Monoclinic ScGe2SbS5 from first principles

This crystal was built from ScGe2SbTe5 (Cm; itself made from Ge2Sb2Te5 by substitution) by replacing Te by S.

Method
Structure relaxed by HSE06 in our DFT code. Relaxed separately: r2SCAN (our DFT code) and the machine-learned potential PET-OMat-S.

Computing times, on virtual CPUs of a shared AMD EPYC server
Method | k-points | One run
HSE06 (our DFT code) | 3×3×2 | 77 s on 1 CPU
r2SCAN (our DFT code) | 5×5×4 | 78 s on 1 CPU
MS2 (GPAW) | 5×5×4 | not given
PET-OMat-S | n/a | under 1 s on 1 CPU
One run is the wall time to compute the 9-atom cell from scratch, at fixed geometry with those k-points, plus any analysis of its bands, orbitals and charges, which differs between methods. Semilocal runs correct the energies, forces and stresses of HSE06 (our DFT code) for a coarse k-mesh, and a single run's time leaves them out.

Spin-orbit coupling is left out of the properties listed below, though the crystal holds Sb. The formation energy's elemental references include the S8 molecule. The HSE06 k-mesh is coarse, which can put its gap about 0.05 eV off.

Structure
{"space_group": "Cm (No. 8)", "abc_angstrom": [12.333, 5.382, 8.761], "angles": [90, 132.9, 90], "sites": [["Sc", "2a", 0.7066, 0, 0.6054], ["Ge", "2a", 0.4632, 0, 0.9747], ["Ge", "2a", 0.0652, 0, 0.7855], ["Sb", "2a", 0.3291, 0, 0.3972], ["S", "2a", 0.8191, 0, 0.4413], ["S", "2a", 0.4435, 0, 0.2485], ["S", "2a", 0.97, 0, 0.9558], ["S", "2a", 0.5772, 0, 0.7523], ["S", "2a", 0.226, 0, 0.6393]]}

Stability
At 0 K, HSE06 finds it unstable, with imaginary vibration at the zone centre (down to 113i cm⁻¹).

Properties
Band gap (eV): HSE06 gives 1.70, r2SCAN gives 1.31
Formation energy (eV/atom): HSE06 gives −0.713, r2SCAN gives −0.754, PET-OMat-S gives −0.667
Volume per atom (Å³): HSE06 gives 23.67, r2SCAN gives 23.47, PET-OMat-S gives 23.56
Harmonic-mean electron mass (m_e): r2SCAN gives 0.383

PBEsol in our DFT code disagrees on the harmonic-mean electron mass, giving 0.216 m_e.